Computed properties of Mg2CdHgTe4 (P3m1)

Mg2CdHgTe4 was modelled from Mg2CdZnTe4 (P3m1; itself made from CdTe by substitution) by replacing Zn by Hg.

How was it computed?
We optimised the atoms and lattice with plane-wave PBE in Quantum ESPRESSO, keeping the symmetry. We then ran the hybrid HSE06@PBE (GPAW) on the result. For comparison we relaxed it with the machine-learned potential PET-MAD-S 1.6.

Computing times, on virtual CPUs of a shared server
Method | k-points | One run
PBE (Quantum ESPRESSO) | 7×7×2 | not given
r2SCAN+D3(BJ) (GPAW) | 7×7×2 | 3.1 min on 4 CPUs
HSE06@PBE (GPAW) | 4×4×1 | 96 s on 2 CPUs
PET-MAD-S 1.6 | n/a | under 1 s on 1 CPU
One run is the wall time to compute the 8-atom cell from scratch, at fixed geometry with those k-points, plus any analysis of its bands, orbitals and charges, which differs between methods.

Spin-orbit coupling is left out of the properties listed below, though the crystal holds Hg and Te.

Where are the atoms?
The crystal is trigonal (P3m1). Its primitive cell in POSCAR format:
Mg2CdHgTe4
1.0
2.3254 -4.0277 0
-4.6507 0 0
0 0 -15.159
Mg Hg Cd Te
2 1 1 4
Direct
0.6667 0.3333 0.0035
0 0 0.2488
0.6667 0.3333 0.4969
0 0 0.7522
0.6667 0.3333 0.8169
0 0 0.5627
0.6667 0.3333 0.3068
0 0 0.0623

What is known of its stability?
At 0 K, PET-MAD-S 1.6 finds no imaginary vibration in a supercell of 32 atoms.

What does the calculation predict?
Property | Method and value
Band gap (eV) | PBE gives 0.49, HSE06@PBE gives 1.17
Formation energy (eV/atom) | PBE gives −0.592, PET-MAD-S 1.6 gives −0.739
Volume per atom (Å³) | PBE gives 35.49, PET-MAD-S 1.6 gives 34.63
Bulk modulus (GPa) | PET-MAD-S 1.6 gives 37
Harmonic-mean electron mass (m_e) | PBE gives 0.065
Harmonic-mean hole mass (m_e) | PBE gives 0.16

In PBE the gap is direct; the valence edge is mainly Te p. In GPAW, PBE gives a band gap of 0.58 eV.